LaBiO2Cl2 (P4mm)

The starting structure is a calculated one from the Open Quantum Materials Database.

How was it computed?
Structure relaxed by r2SCAN in the program VASP. Relaxed separately: the hybrid HSE06 (VASP) and PBEsol (VASP).

Computing times, on virtual CPUs of a shared AMD EPYC server
Method | k-points | One run
r2SCAN (VASP) | 6×6×4 | 2.1 min on 1 CPU
PBEsol (VASP) | 6×6×4 | 65 s on 1 CPU
SCAN (VASP) | 6×6×4 | 4.7 min on 1 CPU
r2SCAN-L (VASP) | 6×6×4 | 6.8 min on 8 CPUs
DD-r2SCANH (VASP) | 4×4×2 | 9.5 min on 2 CPUs
HSE06 (VASP) | 4×4×2 | 3.1 min on 16 CPUs
One run is the wall time to compute the 6-atom cell from scratch, at fixed geometry with those k-points, plus any analysis of its bands, orbitals and charges, which differs between methods. One run of DD-r2SCANH (VASP) leaves out the run for its permittivity. Semilocal runs correct the energies, forces and stresses of HSE06 (VASP) for a coarse k-mesh, and a single run's time leaves them out.

Spin-orbit coupling is left out of the properties listed below, though the crystal holds Bi. For the thermal conductivity, force constants were fitted to randomly displaced supercells, with k-meshes of their own, for the phonons' Boltzmann equation with three-phonon, four-phonon and isotope scattering. The crystal is perfect, ordered and at its 0 K volume, and conduction and scattering by electrons are left out. With r2SCAN or PBEsol, half of about 90 measured crystals came within a fifth and nine in ten within a factor of 2, not counting the softest and most anharmonic, for which no value is given. Heat that tunnels between modes is added, by Wigner's formula. Where no program gave Born charges under r2SCAN, PBEsol's were used, which in eleven tests changed a value by up to 4%. Where vibrations are sensitive to thermal motion, as here, PBEsol has typically come out a sixth too low. The HSE06 k-mesh is coarse, which can put its gap about 0.05 eV off.

Where are the atoms?
The crystal is tetragonal (P4mm). Its primitive cell in extended XYZ format, in Å:
6
Lattice="4.0168 0 0 0 4.0168 0 0 0 7.1393" pbc="T T T"
O 2.008 0 1.335
O 0 2.008 1.335
Cl 0 0 4.002
Cl 2.008 2.008 5.968
La 0 0 0.002
Bi 2.008 2.008 2.477

What does the calculation predict?
Property | r2SCAN | HSE06 | PBEsol
Band gap (eV) | 2.98 | 3.56 | 2.55
Formation energy (eV/atom) | −2.477 | −2.301 | −2.300
Volume per atom (Å³) | 19.20 | 19.13 | 18.59
Mean lattice thermal conductivity at 300 K (W/(m K)) | 2.86 | n/a | 3.03

In r2SCAN the gap is indirect; the valence edge is mainly O p and Cl p; the conduction edge is mainly Bi p.

What is known of its stability?
At 0 K, r2SCAN finds no imaginary vibration at the zone centre.